Computed properties of Li2TaNbS6 (P4/m)

This crystal was modelled from Li2TaNbO6 (P4/m; itself made from LiTaO3 by substitution) by replacing O by S.

Method
VASP relaxed the cell in PBEsol, with PBE PAW potentials (Li_sv, S, Nb_sv, Ta_pv), a 520 eV cutoff, Gaussian smearing of 0.1 eV. A copy was also relaxed with the machine-learned potential SevenNet-l3i5.

Computing times, on virtual CPUs of a shared server
Method | k-points | One run
PBEsol (VASP) | 5×5×7 | 2.4 min on 2 CPUs
r2SCAN (VASP) | 5×5×7 | 4 min on 4 CPUs
SevenNet-l3i5 | n/a | under 1 s on 1 CPU
One run is the wall time to compute the 10-atom cell from scratch, at fixed geometry with those k-points, plus any analysis of its bands, orbitals and charges, which differs between methods.

A machine-learned potential finds that this structure, once disturbed, distorts and gains at least 109 meV per atom. The density of states is a broadened average over interpolated bands, and can be 20% or more from the value at the Fermi level itself. The formation energy's elemental references include the S8 molecule.

Structure
data_Li2TaNbS6
_symmetry_space_group_name_H-M 'P4/m'
_symmetry_Int_Tables_number 83
_cell_length_a 6.329
_cell_length_b 6.329
_cell_length_c 4.776
_cell_angle_alpha 90
_cell_angle_beta 90
_cell_angle_gamma 90
loop_
_atom_site_label
_atom_site_fract_x
_atom_site_fract_y
_atom_site_fract_z
Li1 0 0.5 0.5
S1 0 0 0.5
S2 0.1487 0.3525 0
S3 0.5 0.5 0.5
Nb1 0 0 0
Ta1 0.5 0.5 0

Properties
Property | PBEsol | SevenNet-l3i5
Formation energy (eV/atom) | −0.911 | −0.836
Volume per atom (Å³) | 19.13 | 20.61
Bulk modulus (GPa) | n/a | 73
Density of states at E_F (states/eV per atom) | 0.20 | n/a

It has no band gap in PBEsol, and the states at the Fermi level are mainly S p and Nb d.

Stability
At 0 K, SevenNet-l3i5 finds it unstable, with imaginary vibration at the zone centre (down to 121i cm⁻¹).